Crystal record: MoFeB (Fmmm)

The starting structure is that of Mn2B (I4/mcm), with Mn replaced by equal parts of Mo and Fe in one ordered arrangement.

The geometry is from PBE (Quantum ESPRESSO, 40 Ry cutoff) under symmetry constraints. Single-point runs followed with LDA (VASP). Values from the machine-learned potential SevenNet-0 follow a separate relaxation.

Computing times, on virtual CPUs of a shared server
Method | k-points | One run
PBE (Quantum ESPRESSO) | 8×8×4 | 2.3 min on 16 CPUs
LDA (VASP) | 8×8×4 | not given
SevenNet-0 | n/a | 1.2 s on 1 CPU
One run is the wall time to compute the 12-atom cell from scratch, at fixed geometry with those k-points, plus any analysis of its bands, orbitals and charges, which differs between methods.

A machine-learned potential finds that this structure, once disturbed, distorts and gains at least 14 meV per atom. The density of states is a broadened average over interpolated bands, and can be 20% or more from the value at the Fermi level itself. Bulk MoFeB was computed with one antiparallel order, which can lower its symmetry. At its relaxed geometry under PBE, the parallel order ends about 25 meV per magnetic atom higher, and no other order was tried. The k-mesh alone can make changes of about 3% in the density of states, so its trend here is hardly resolved.

Formation energy (eV/atom): PBE gives −0.190, SevenNet-0 gives −0.265
Volume per atom (Å³): PBE gives 10.85, SevenNet-0 gives 10.87
Density of states within 0.4 eV of E_F (states/eV per atom): PBE gives 0.69, LDA gives 0.82

It has no band gap in PBE, and the states at the Fermi level are mainly Fe d and Mo d.

At 0 K, SevenNet-0 finds it unstable, with imaginary vibration at the zone centre (down to 239i cm⁻¹).

The crystal is orthorhombic, Fmmm (No. 69), with a = 4.542 Å, b = 7.490 Å, c = 7.654 Å. Its sites are B 8f (1/4, 1/4, 1/4); Fe 8i (0, 0, 0.323); Mo 8h (0, 0.168, 0).